Relaxed structures: WMo

Biaxial strain was applied to WMo in the (010) plane. Positive strain is tensile. Indices refer to the conventional cell of the ordered crystal (Ama2). On the cubic axes of the simpler crystal in which Mo and W aren't told apart, (010) is of the type {110}. The atoms and the rest of the lattice relaxed, so that the only stress is the imposed one.

WMo (Ama2), relaxed in r2SCAN (VASP):
{"group": "Ama2", "cell": {"a": 5.061, "b": 7.127, "c": 7.129}, "sites": [["Mo", "4b", 0.25, 0.1255, 0.1246], ["Mo", "4b", 0.25, 0.2505, 0.75], ["W", "4a", 0, 0, 0.501], ["W", "4b", 0.25, 0.3753, 0.3744]]}

WMo (Ama2), relaxed in PBEsol (VASP):
{"group": "Ama2", "cell": {"a": 5.032, "b": 7.085, "c": 7.087}, "sites": [["Mo", "4b", 0.25, 0.1255, 0.1246], ["Mo", "4b", 0.25, 0.2506, 0.75], ["W", "4a", 0, 0, 0.5009], ["W", "4b", 0.25, 0.3753, 0.3745]]}

WMo (Ama2), -0.8% biaxial strain in the (010) plane, relaxed in r2SCAN (VASP):
{"group": "Ama2", "cell": {"a": 5.02, "b": 7.181, "c": 7.072}, "sites": [["Mo", "4b", 0.25, 0.1257, 0.1244], ["Mo", "4b", 0.25, 0.2505, 0.75], ["W", "4a", 0, 0, 0.5009], ["W", "4b", 0.25, 0.3752, 0.3747]]}

WMo (Ama2), -0.8% biaxial strain in the (010) plane, relaxed in PBEsol (VASP):
{"group": "Ama2", "cell": {"a": 4.992, "b": 7.139, "c": 7.03}, "sites": [["Mo", "4b", 0.25, 0.1257, 0.1245], ["Mo", "4b", 0.25, 0.2506, 0.75], ["W", "4a", 0, 0, 0.5009], ["W", "4b", 0.25, 0.3753, 0.3746]]}

WMo (Ama2), +0.8% biaxial strain in the (010) plane, relaxed in r2SCAN (VASP):
{"group": "Ama2", "cell": {"a": 5.101, "b": 7.077, "c": 7.186}, "sites": [["Mo", "4b", 0.25, 0.1252, 0.1248], ["Mo", "4b", 0.25, 0.2505, 0.75], ["W", "4a", 0, 0, 0.501], ["W", "4b", 0.25, 0.3754, 0.3742]]}

WMo (Ama2), +0.8% biaxial strain in the (010) plane, relaxed in PBEsol (VASP):
{"group": "Ama2", "cell": {"a": 5.073, "b": 7.034, "c": 7.144}, "sites": [["Mo", "4b", 0.25, 0.1253, 0.1247], ["Mo", "4b", 0.25, 0.2506, 0.75], ["W", "4a", 0, 0, 0.501], ["W", "4b", 0.25, 0.3753, 0.3743]]}

WMo (Ama2), +1.6% biaxial strain in the (010) plane, relaxed in r2SCAN (VASP):
{"group": "Ama2", "cell": {"a": 5.142, "b": 7.027, "c": 7.243}, "sites": [["Mo", "4b", 0.25, 0.1249, 0.125], ["Mo", "4b", 0.25, 0.2506, 0.75], ["W", "4a", 0, 0, 0.5011], ["W", "4b", 0.25, 0.3755, 0.3739]]}

WMo (Ama2), +1.6% biaxial strain in the (010) plane, relaxed in PBEsol (VASP):
{"group": "Ama2", "cell": {"a": 5.113, "b": 6.984, "c": 7.201}, "sites": [["Mo", "4b", 0.25, 0.125, 0.1249], ["Mo", "4b", 0.25, 0.2507, 0.75], ["W", "4a", 0, 0, 0.5011], ["W", "4b", 0.25, 0.3753, 0.3741]]}

WMo (Ama2), +1.6% biaxial strain in the (010) plane, other dimensions held, relaxed in r2SCAN (VASP):
{"group": "Ama2", "cell": {"a": 5.142, "b": 7.128, "c": 7.243}, "sites": [["Mo", "4b", 0.25, 0.1252, 0.1248], ["Mo", "4b", 0.25, 0.2504, 0.75], ["W", "4a", 0, 0, 0.5011], ["W", "4b", 0.25, 0.3754, 0.3741]]}

WMo (Ama2), +1.6% biaxial strain in the (010) plane, other dimensions held, relaxed in PBEsol (VASP):
{"group": "Ama2", "cell": {"a": 5.113, "b": 7.085, "c": 7.201}, "sites": [["Mo", "4b", 0.25, 0.1252, 0.1247], ["Mo", "4b", 0.25, 0.2505, 0.75], ["W", "4a", 0, 0, 0.501], ["W", "4b", 0.25, 0.3753, 0.3742]]}
